Relaxed structures: KLaTi2O6

Shear strain was applied to KLaTi2O6 between [100] and [001]. The strain is the decrease of the right angle between them, in hundredths of a radian. Indices refer to the conventional cell of the ordered crystal (Amm2). On the cubic axes of the simpler crystal in which K and La aren't told apart, [001] is of the type <110> and [100] is of the type <100>. Only the atoms relaxed in the strained cells.

KLaTi2O6 (Amm2), +1.12% shear strain between [100] and [001], relaxed in PBE (VASP):
{"group": "Cm", "cell": {"a": 5.608, "b": 5.587, "c": 7.862, "beta": 90.64}, "sites": [["K", "2a", 0.4991, 0.5, 0.5041], ["La", "2a", 0.4879, 0.5, 0.0041], ["O", "2a", 0.0082, 0.5, 0.5018], ["O", "2a", 0.0246, 0.5, 0.0016], ["O", "4b", 0.2635, 0.2488, 0.7731], ["O", "4b", 0.2648, 0.2485, 0.2304], ["Ti", "2a", 0.4892, 0, 0.7493], ["Ti", "2a", 0.4922, 0, 0.2609]]}

KLaTi2O6 (Amm2), +2.25% shear strain between [100] and [001], relaxed in PBE (VASP):
{"group": "Cm", "cell": {"a": 5.608, "b": 5.587, "c": 7.862, "beta": 91.28}, "sites": [["K", "2a", 0.499, 0.5, 0.505], ["La", "2a", 0.4877, 0.5, 0.0048], ["O", "2a", 0.0083, 0.5, 0.5011], ["O", "2a", 0.0248, 0.5, 0.0008], ["O", "4b", 0.2626, 0.249, 0.7724], ["O", "4b", 0.2657, 0.2484, 0.2296], ["Ti", "2a", 0.4879, 0, 0.7508], ["Ti", "2a", 0.4933, 0, 0.2623]]}

KLaTi2O6 (Amm2), +3.38% shear strain between [100] and [001], relaxed in PBE (VASP):
{"group": "Cm", "cell": {"a": 5.608, "b": 5.587, "c": 7.863, "beta": 91.93}, "sites": [["K", "2a", 0.4989, 0.5, 0.5056], ["La", "2a", 0.4875, 0.5, 0.0053], ["O", "2a", 0.0084, 0.5, 0.5009], ["O", "2a", 0.0251, 0.5, 0.0004], ["O", "4b", 0.2616, 0.2492, 0.7719], ["O", "4b", 0.2668, 0.2483, 0.2291], ["Ti", "2a", 0.4868, 0, 0.7516], ["Ti", "2a", 0.4942, 0, 0.263]]}
